Tetragonal SrNb2Ir2 from first principles

The starting structure is a calculated one from the Alexandria database (agm002947660).

Method
r2SCAN: meta-GGA DFT (our DFT code), gave the structure
HSE06: hybrid DFT (our DFT code), relaxed for itself
PBEsol: plane-wave DFT (our DFT code), relaxed for itself
AM05: plane-wave DFT (Quantum ESPRESSO), relaxed for itself

Computing times, on virtual CPUs of a shared AMD EPYC server
Method | k-points | One run
r2SCAN (our DFT code) | 8×8×8 | 36 s on 1 CPU
r2SCAN (GPAW) | 8×8×8 | not given
PBEsol (our DFT code) | 8×8×8 | 28 s on 1 CPU
AM05 (Quantum ESPRESSO) | 8×8×8 | not given
r2SCAN+SOC (our DFT code) | 8×8×8 | 81 s on 1 CPU
HSE06 (our DFT code) | 7×7×7 | 42 s on 4 CPUs
HISS (our DFT code) | 7×7×7 | 62 s on 4 CPUs
PBEsol+DMFT (w2dynamics) | 10×10×10 | not given
One run is the wall time to compute the 5-atom cell from scratch, at fixed geometry with those k-points, plus any analysis of its bands, orbitals and charges, which differs between methods. DMFT's k-points and times are for primitive cells, which can have fewer atoms, and one run covers its bands and all the iterations of its loop.

HSE06 tends to make a metal's bands too wide and its moments too large, so a GGA is often nearer to measurement. The density of states is a broadened average over interpolated bands, and can be 20% or more from the value at the Fermi level itself.

Structure
data_SrNb2Ir2
_symmetry_space_group_name_H-M 'I4/mmm'
_symmetry_Int_Tables_number 139
_cell_length_a 4.497
_cell_length_b 4.497
_cell_length_c 10.521
_cell_angle_alpha 90
_cell_angle_beta 90
_cell_angle_gamma 90
loop_
_atom_site_label
_atom_site_fract_x
_atom_site_fract_y
_atom_site_fract_z
Sr1 0 0 0
Nb1 0 0.5 0.25
Ir1 0 0 0.3721

Properties
Property | r2SCAN | HSE06 | PBEsol | AM05
Formation energy (eV/atom) | −0.497 | −0.476 | −0.359 | n/a
Volume per atom (Å³) | 21.28 | 21.04 | 20.81 | 20.78
Bulk modulus (GPa) | n/a | 145 | 147 | n/a
Density of states at E_F (states/eV per atom) | 0.49 | 0.44 | 0.49 | 0.49
Shear modulus (GPa) | n/a | 59 | 57 | n/a
Debye temperature from elasticity (K) | n/a | 288 | 284 | n/a
Highest phonon at Γ (cm⁻¹) | n/a | 249 | 247 | n/a

It has no band gap in r2SCAN. It has none in HSE06 or HISS either. The machine-learned potential SevenNet-0 has no result, as it relaxes the parent to another structure. Dynamical mean-field theory (PBEsol+DMFT in w2dynamics; U = 3 eV and J = 0.48 eV on Nb d) describes the paramagnet at 600 K. Such results depend on U and J. The paramagnet is a Fermi liquid. It has a mass enhancement of 1.1 and no large unscreened d moment.

Stability
At 0 K, PBEsol finds no imaginary vibration at the zone centre.